Fe2PtBC (Cmcm)

The starting structure is that of Cr2IrB2 (Cmcm), with Cr replaced by Fe, the B on one of its sites replaced by C, and Ir replaced by Pt.

Method
VASP relaxed the atoms and the lattice in PBE, with PBE PAW potentials (B, C, Fe_pv, Pt), a 520 eV cutoff, Gaussian smearing of 0.1 eV and 10×10×2 k-points along the computed cell's own vectors. The spins are collinear and spin–orbit coupling is left out, so no moment has an orbital part. An atom's moment is the part within a sphere round it, so the atoms' moments needn't add up to the cell's. In a test, such moments on V to Ni lay typically 0.2 to 0.4 μB from measured ordered moments. In a test, a search of spin orders like the one below ended with antiparallel spins for three in four known antiferromagnets, and with parallel ones for seven in eight ferromagnets.

Computing times, on virtual CPUs of a shared Intel Xeon server
Method | k-points | Work | Runs | Total CPU time
PBE (VASP) | 10×10×2 | 1 cell of 20 atoms, relaxed | 6 | 15 h
A total includes any relaxation, mostly from another method's geometry, and further runs for band edges, spin states, other properties or references, whose cells and meshes can differ.

The atoms moved far, or the cell changed much in shape, as it relaxed. So its bonds may not be those of the starting structure. The PBE formation energy is against the pure elements, each relaxed by the same method, and has no fitted corrections. In a test on known compounds, such values lay typically 0.05 eV per atom from measured enthalpies, and over 0.18 in one case of ten.

Results
Property | Method and value
Net spin moment of the 20-atom cell | PBE gives 9.82 μB
Formation energy | PBE gives 0.169 eV/atom
Volume | PBE gives 9.87 Å³ per atom

In PBE the state given has parallel spins, and no gap or one of under 0.1 eV. Its spins started with sizes of 3 μB on Fe. The crystal was first relaxed from a start with parallel spins, and two other patterns of signs were then tried at that geometry. The first state is the one given. The nearest other had antiparallel spins that don't cancel, with a net moment of 7.66 μB for this cell, and lay 10 meV per atom of Fe above it. So small a difference leaves the true order open. The relaxation kept the symmetry of the atoms and their starting spins. Any distortions of under 0.02 Å were then averaged out.

As the formation energy is positive, the crystal is unstable against its elements in this method.

Structure
The crystal is orthorhombic, Cmcm (No. 63), with a = 2.761 Å, b = 11.438 Å, c = 12.499 Å. These and the sites are of the conventional cell, and the computed one has 20 atoms.

Element | Site | Position | Spin moment in PBE (μB)
B | 8f | 0, 0.1926, 0.1116 | −0.04
C | 8f | 0, 0.3275, 0.1637 | −0.06
Fe | 8f | 0, 0.1733, 0.5578 | 1.08
Fe | 4c | 0, 0.0828, 3/4 | 1.43
Fe | 4c | 0, 0.7145, 1/4 | 1.49
Pt | 8f | 0, 0.5485, 0.1028 | 0.07